Crystal record: ZrTiSe3Te (Cm)

This crystal was modelled from HfTiSe3Te (Cm; itself made from HfSe2 by substitution) by replacing Hf by Zr.

How was it computed?
The geometry is from r2SCAN+rVV10 (VASP, 450 eV cutoff) under symmetry constraints. Values from rev-vdW-DF2 (VASP) follow a separate relaxation.

Computing times, on virtual CPUs of a shared Intel Xeon server
Method | k-points | One run
r2SCAN+rVV10 (VASP) | 10×7×10 | 3.7 min on 8 CPUs
rev-vdW-DF2 (VASP) | 10×7×10 | 1.9 min on 6 CPUs
r2SCAN-L (VASP) | 10×7×10 | 4.6 min on 2 CPUs
HSE06 (VASP) | 10×6×10 | 54 min on 16 CPUs
One run is the wall time to compute the 6-atom cell from scratch, at fixed geometry with those k-points, plus any analysis of its bands, orbitals and charges, which differs between methods. HSE06 (VASP) takes its exact exchange from every second k-point along each axis.

The density of states is a broadened average over interpolated bands, and can be 20% or more from the value at the Fermi level itself.

What does the calculation predict?
Property | Method and value
Formation energy (eV/atom) | r2SCAN+rVV10 gives −1.305, rev-vdW-DF2 gives −1.135
Volume per atom (Å³) | r2SCAN+rVV10 gives 25.39, rev-vdW-DF2 gives 24.65
Density of states at E_F (states/eV per atom) | r2SCAN+rVV10 gives 0.17, rev-vdW-DF2 gives 0.26

It has no band gap in r2SCAN+rVV10.

Where are the atoms?
The crystal is monoclinic (Cm). Its primitive cell in extended XYZ format, in Å:
6
Lattice="0 3.7291 0 -2.9632 0 5.7505 7.1245 -1.8646 -0.0403" pbc="T T T"
Ti -1.452 1.865 2.935
Se -0.56 0 4.444
Se 3.35 0 4.018
Se 0.857 1.865 1.771
Te 4.556 1.865 1.12
Zr 0.09 0 0.009